Relaxed structures: Ba3CoN2O

In Ba3CoN2O, every Co atom was replaced by Ca, Cd or Hg. Each began in the structure of Ba3CoN2O, and the atoms and the lattice relaxed within its symmetry.

Ba3CoN2O (P4/mmm), spin-polarized, relaxed in LDA (SIESTA):
{"group": "P4/mmm", "cell": {"a": 3.945, "c": 9.055}, "sites": [["Ba", "1a", 0, 0, 0], ["Ba", "2h", 0.5, 0.5, 0.2984], ["Co", "1b", 0, 0, 0.5], ["N", "2g", 0, 0, 0.3129], ["O", "1c", 0.5, 0.5, 0]]}

Ba3CaN2O (P4/mmm), unstable to distortion according to a learned potential, relaxed in r2SCAN (our DFT code):
{"group": "P4/mmm", "cell": {"a": 4.004, "c": 10.744}, "sites": [["Ba", "1a", 0, 0, 0], ["Ba", "2h", 0.5, 0.5, 0.2486], ["Ca", "1b", 0, 0, 0.5], ["N", "2g", 0, 0, 0.2869], ["O", "1c", 0.5, 0.5, 0]]}

Ba3CaN2O (P4/mmm), unstable to distortion according to a learned potential, relaxed in PBEsol (our DFT code):
{"group": "P4/mmm", "cell": {"a": 3.938, "c": 10.676}, "sites": [["Ba", "1a", 0, 0, 0], ["Ba", "2h", 0.5, 0.5, 0.249], ["Ca", "1b", 0, 0, 0.5], ["N", "2g", 0, 0, 0.2865], ["O", "1c", 0.5, 0.5, 0]]}

Ba3CaN2O (P4/mmm), unstable to distortion according to a learned potential, relaxed in HSE06 (our DFT code):
{"group": "P4/mmm", "cell": {"a": 4.004, "c": 10.705}, "sites": [["Ba", "1a", 0, 0, 0], ["Ba", "2h", 0.5, 0.5, 0.2479], ["Ca", "1b", 0, 0, 0.5], ["N", "2g", 0, 0, 0.2879], ["O", "1c", 0.5, 0.5, 0]]}

Ba3CaN2O (P4/mmm), unstable to distortion according to a learned potential, relaxed in LDA (SIESTA):
{"group": "P4/mmm", "cell": {"a": 3.918, "c": 10.558}, "sites": [["Ba", "1a", 0, 0, 0], ["Ba", "2h", 0.5, 0.5, 0.2497], ["Ca", "1b", 0, 0, 0.5], ["N", "2g", 0, 0, 0.2855], ["O", "1c", 0.5, 0.5, 0]]}

Ba3CdN2O (P4/mmm), relaxed in PBEsol (our DFT code):
{"group": "P4/mmm", "cell": {"a": 4.071, "c": 9.466}, "sites": [["Ba", "1a", 0, 0, 0], ["Ba", "2h", 0.5, 0.5, 0.2693], ["Cd", "1b", 0, 0, 0.5], ["N", "2g", 0, 0, 0.2845], ["O", "1c", 0.5, 0.5, 0]]}

Ba3CdN2O (P4/mmm), relaxed in HSE06 (our DFT code):
{"group": "P4/mmm", "cell": {"a": 4.111, "c": 9.573}, "sites": [["Ba", "1a", 0, 0, 0], ["Ba", "2h", 0.5, 0.5, 0.2674], ["Cd", "1b", 0, 0, 0.5], ["N", "2g", 0, 0, 0.2859], ["O", "1c", 0.5, 0.5, 0]]}

Ba3CdN2O (P4/mmm), relaxed in LDA (SIESTA):
{"group": "P4/mmm", "cell": {"a": 4.028, "c": 9.473}, "sites": [["Ba", "1a", 0, 0, 0], ["Ba", "2h", 0.5, 0.5, 0.2701], ["Cd", "1b", 0, 0, 0.5], ["N", "2g", 0, 0, 0.285], ["O", "1c", 0.5, 0.5, 0]]}

Ba3HgN2O (P4/mmm), relaxed in PBEsol (our DFT code) (doubtful: two programs disagree under PBEsol):
{"group": "P4/mmm", "cell": {"a": 4.076, "c": 9.42}, "sites": [["Ba", "1a", 0, 0, 0], ["Ba", "2h", 0.5, 0.5, 0.2703], ["Hg", "1b", 0, 0, 0.5], ["N", "2g", 0, 0, 0.2825], ["O", "1c", 0.5, 0.5, 0]]}

Ba3HgN2O (P4/mmm), relaxed in HSE06 (our DFT code):
{"group": "P4/mmm", "cell": {"a": 4.12, "c": 9.506}, "sites": [["Ba", "1a", 0, 0, 0], ["Ba", "2h", 0.5, 0.5, 0.2686], ["Hg", "1b", 0, 0, 0.5], ["N", "2g", 0, 0, 0.284], ["O", "1c", 0.5, 0.5, 0]]}

Ba3HgN2O (P4/mmm), relaxed in LDA (SIESTA):
{"group": "P4/mmm", "cell": {"a": 4.019, "c": 9.403}, "sites": [["Ba", "1a", 0, 0, 0], ["Ba", "2h", 0.5, 0.5, 0.2718], ["Hg", "1b", 0, 0, 0.5], ["N", "2g", 0, 0, 0.2835], ["O", "1c", 0.5, 0.5, 0]]}

Ba3CdN2O (P4/mmm), held on the lattice of Ba3CoN2O, relaxed in r2SCAN (our DFT code):
{"group": "P4/mmm", "cell": {"a": 4.062, "c": 9.241}, "sites": [["Ba", "1a", 0, 0, 0], ["Ba", "2h", 0.5, 0.5, 0.2714], ["Cd", "1b", 0, 0, 0.5], ["N", "2g", 0, 0, 0.2823], ["O", "1c", 0.5, 0.5, 0]]}

Ba3CdN2O (P4/mmm), held on the lattice of Ba3CoN2O, relaxed in PBEsol (our DFT code):
{"group": "P4/mmm", "cell": {"a": 3.975, "c": 9.091}, "sites": [["Ba", "1a", 0, 0, 0], ["Ba", "2h", 0.5, 0.5, 0.2729], ["Cd", "1b", 0, 0, 0.5], ["N", "2g", 0, 0, 0.281], ["O", "1c", 0.5, 0.5, 0]]}

Ba3CdN2O (P4/mmm), held on the lattice of Ba3CoN2O, relaxed in HSE06 (our DFT code):
{"group": "P4/mmm", "cell": {"a": 4.061, "c": 9.235}, "sites": [["Ba", "1a", 0, 0, 0], ["Ba", "2h", 0.5, 0.5, 0.2698], ["Cd", "1b", 0, 0, 0.5], ["N", "2g", 0, 0, 0.2825], ["O", "1c", 0.5, 0.5, 0]]}

Ba3CdN2O (P4/mmm), held on the lattice of Ba3CoN2O, relaxed in LDA (SIESTA):
{"group": "P4/mmm", "cell": {"a": 3.945, "c": 9.054}, "sites": [["Ba", "1a", 0, 0, 0], ["Ba", "2h", 0.5, 0.5, 0.2742], ["Cd", "1b", 0, 0, 0.5], ["N", "2g", 0, 0, 0.2809], ["O", "1c", 0.5, 0.5, 0]]}
